MgAlGaSe4 (P222)

This crystal was built from MgAl2Se4 (P-42m) by making a 1 + 1 superlattice of Al and Ga (100) planes.

The geometry is from HSE06 (VASP, 450 eV cutoff) under symmetry constraints. Single-point runs followed with SCAN (VASP). Values from r2SCAN (VASP) and the machine-learned potential PET-OMAD-S follow a separate relaxation.

Computing times, on virtual CPUs of a shared Intel Xeon server
Method | k-points | One run
HSE06 (VASP) | 3×3×3 | 3.2 min on 2 CPUs
r2SCAN (VASP) | 5×5×5 | 1.7 min on 1 CPU
SCAN (VASP) | 5×5×5 | 2.8 min on 1 CPU
TM (VASP) | 5×5×5 | 1.8 min on 1 CPU
HSEsol (VASP) | 3×3×3 | 2.2 min on 2 CPUs
PET-OMAD-S | n/a | under 1 s on 1 CPU
One run is the wall time to compute the 7-atom cell from scratch, at fixed geometry with those k-points, plus any analysis of its bands, orbitals and charges, which differs between methods. Semilocal runs correct the energies, forces and stresses of HSE06 (VASP) for a coarse k-mesh, and a single run's time leaves them out.

The HSE06 k-mesh is coarse, which can put its gap about 0.05 eV off.

{"space_group": "P222 (No. 16)", "abc_angstrom": [5.457, 5.477, 5.933], "angles": [90, 90, 90], "sites": [["Mg", "1a", 0, 0, 0], ["Ga", "1g", 0, 0.5, 0.5], ["Al", "1f", 0.5, 0, 0.5], ["Se", "4u", 0.7305, 0.2652, 0.2557]]}

Mg has 4 Se at 2.56 Å; Al has 4 Se at 2.41 Å; Ga has 4 Se at 2.43 Å.

At 0 K, PET-OMAD-S finds no imaginary vibration in a supercell of 56 atoms.

Property | Method and value
Band gap (eV) | HSE06 gives 2.44, r2SCAN gives 1.88, SCAN gives 1.82
Formation energy (eV/atom) | HSE06 gives −1.017, r2SCAN gives −1.034, PET-OMAD-S gives −0.838
Volume per atom (Å³) | HSE06 gives 25.33, r2SCAN gives 25.29, PET-OMAD-S gives 24.79
Bulk modulus (GPa) | PET-OMAD-S gives 40
Harmonic-mean electron mass (m_e) | HSE06 gives 0.214, r2SCAN gives 0.225, SCAN gives 0.219

In HSE06 the gap is indirect; the conduction edge is mainly Ga s, Se s and Se p.